Relaxed structures: CoNi8

In CoNi8, every Ni atom was replaced by Al, Cu or Ru. Each began in the structure of CoNi8, and the atoms and the lattice relaxed within its symmetry.

CoCu8 (I4/mmm), spin-polarized, relaxed in PBEsol:
{"group": "I4/mmm", "cell": {"a": 7.524, "c": 3.561}, "sites": [["Co", "2a", 0, 0, 0], ["Cu", "8h", 0.1656, 0.1656, 0.5], ["Cu", "8i", 0, 0.332, 0]]}

CoRu8 (I4/mmm), held on the lattice of CoNi8, relaxed in PBEsol:
{"group": "I4/mmm", "cell": {"a": 7.346, "c": 3.463}, "sites": [["Co", "2a", 0, 0, 0], ["Ru", "8h", 0.164, 0.164, 0.5], ["Ru", "8i", 0, 0.3308, 0]]}
